Relaxed structures: Ti3V2Si3

In Ti3V2Si3, one V atom in 8 was replaced by Mn or Mo. All runs used one cell of 32 atoms, in which the atoms and the lattice relaxed.

Ti3V2Si3 (P63/mcm), relaxed in LDA (VASP):
{"group": "P6_3/mcm", "cell": {"a": 7.223, "c": 4.852}, "sites": [["Si", "6g", 0, 0.3997, 0.25], ["Ti", "6g", 0, 0.2445, 0.75], ["V", "4d", "1/3", "2/3", 0]]}

Mn substituting for V in Ti3V2Si3 (P63/mcm), 1 in 8, relaxed in LDA (VASP):
{"group": "P312", "cell": {"a": 7.202, "c": 9.664}, "sites": [["Mn", "1c", "1/3", "2/3", 0], ["Si", "6l", 0.0003, 0.3998, 0.3749], ["Si", "6l", 0.0038, 0.4039, 0.8793], ["Ti", "6l", 0.2428, 0.0027, 0.1259], ["Ti", "6l", 0.2447, 0.0001, 0.6266], ["V", "1d", "1/3", "2/3", 0.5], ["V", "1e", "2/3", "1/3", 0], ["V", "1f", "2/3", "1/3", 0.5], ["V", "2h", "1/3", "2/3", 0.2487], ["V", "2i", "2/3", "1/3", 0.2491]]}

Mo substituting for V in Ti3V2Si3 (P63/mcm), 1 in 8, relaxed in LDA (VASP):
{"group": "P312", "cell": {"a": 7.236, "c": 9.745}, "sites": [["Mo", "1c", "1/3", "2/3", 0], ["Si", "6l", 0.3996, 0.0005, 0.3751], ["Si", "6l", 0.4002, 0.0036, 0.8723], ["Ti", "6l", 0.0002, 0.2446, 0.6242], ["Ti", "6l", 0.0007, 0.2451, 0.1245], ["V", "1d", "1/3", "2/3", 0.5], ["V", "1e", "2/3", "1/3", 0], ["V", "1f", "2/3", "1/3", 0.5], ["V", "2h", "1/3", "2/3", 0.2531], ["V", "2i", "2/3", "1/3", 0.2508]]}
